Relaxed structures: AlInO3

Films of AlInO3 with (11-20) faces were cut to different thicknesses. Each has the bulk's composition, and bare surfaces. Indices refer to the conventional cell of the ordered crystal (R3c). The in-plane lattice was held at the bulk's, and all atoms relaxed.

The (11-20) surface of AlInO3 (R3c), 5.2 Å film, relaxed in r2SCAN (VASP):
20
Lattice="7.4166 0.0007 0 -0.2792 5.3346 0 0 0 17.6945" pbc="T T F"
O 2.561 2.548 6.686
O 6.617 0.679 6.851
O 4.186 4.61 7.041
In 4.382 1.398 7.206
In 0.811 1.714 7.589
Al 2.557 4.059 7.714
Al 5.919 4.491 7.783
O 0.436 3.946 7.904
O 2.675 0.484 8.369
O 5.543 2.749 8.352
O 5.683 0.082 9.342
O 2.535 3.151 9.325
O 0.576 1.279 9.79
Al 6.058 1.824 9.912
Al 2.697 1.391 9.981
In 0.671 4.381 10.105
In 4.243 4.065 10.489
O 4.325 1.943 10.654
O 6.478 3.346 10.844
O 2.421 5.215 11.008

The (11-20) surface of AlInO3 (R3c), 7.7 Å film, relaxed in r2SCAN (VASP):
30
Lattice="7.4166 0.0007 0 -0.2792 5.3346 0 0 0 20.2697" pbc="T T F"
O 2.579 2.599 6.644
O 6.631 0.701 6.755
O 4.185 4.697 7.02
In 4.375 1.464 7.283
In 0.826 1.711 7.456
Al 2.562 4.133 7.646
Al 5.958 4.508 7.68
O 0.484 3.967 7.822
O 2.641 0.535 8.388
O 5.513 2.813 8.398
O 2.699 3.227 9.251
O 5.612 5.309 9.273
O 0.567 1.672 9.639
Al 2.479 1.46 10.033
In 0.717 3.886 10.01
Al 6.188 1.46 10.237
In 4.425 3.887 10.259
O 4.275 1.673 10.63
O 6.407 3.228 11.019
O 1.904 5.309 10.996
O 6.349 0.535 11.882
O 1.805 2.813 11.872
O 4.192 3.968 12.447
Al 6.27 4.134 12.623
Al 2.25 4.507 12.59
In 4.534 1.711 12.814
In 0.667 1.464 12.987
O 0.477 4.697 13.25
O 2.923 0.7 13.514
O 6.288 2.599 13.626

The (11-20) surface of AlInO3 (R3c), 10.3 Å film, relaxed in r2SCAN (VASP):
40
Lattice="7.4166 0.0007 0 -0.2792 5.3346 0 0 0 22.845" pbc="T T F"
O 6.64 0.733 6.729
O 2.603 2.607 6.657
O 4.194 4.707 7.05
In 4.366 1.47 7.324
In 0.851 1.716 7.447
Al 2.553 4.152 7.666
Al 5.997 4.536 7.656
O 0.497 3.999 7.796
O 5.542 2.814 8.425
O 2.645 0.547 8.456
O 5.682 5.329 9.249
O 2.697 3.266 9.256
O 0.568 1.734 9.589
In 0.687 3.946 10.018
Al 2.43 1.506 10.133
Al 6.229 1.524 10.164
In 4.462 3.885 10.173
O 4.293 1.642 10.618
O 6.395 3.244 11.053
O 1.763 5.331 11.156
O 1.902 2.664 11.689
O 6.535 0.577 11.792
O 4.153 4.309 12.227
In 4.601 1.217 12.672
Al 2.291 4.173 12.712
Al 6.089 4.191 12.681
In 0.827 1.279 12.827
O 0.428 4.401 13.256
O 2.836 0.598 13.589
O 5.822 2.662 13.596
O 5.682 0.146 14.419
O 2.505 3.214 14.389
O 0.637 1.332 15.049
Al 2.693 1.485 15.179
Al 6.137 1.869 15.189
In 0.712 4.383 15.398
In 4.226 4.138 15.521
O 4.334 2.04 15.795
O 6.5 3.4 16.116
O 2.464 5.274 16.188
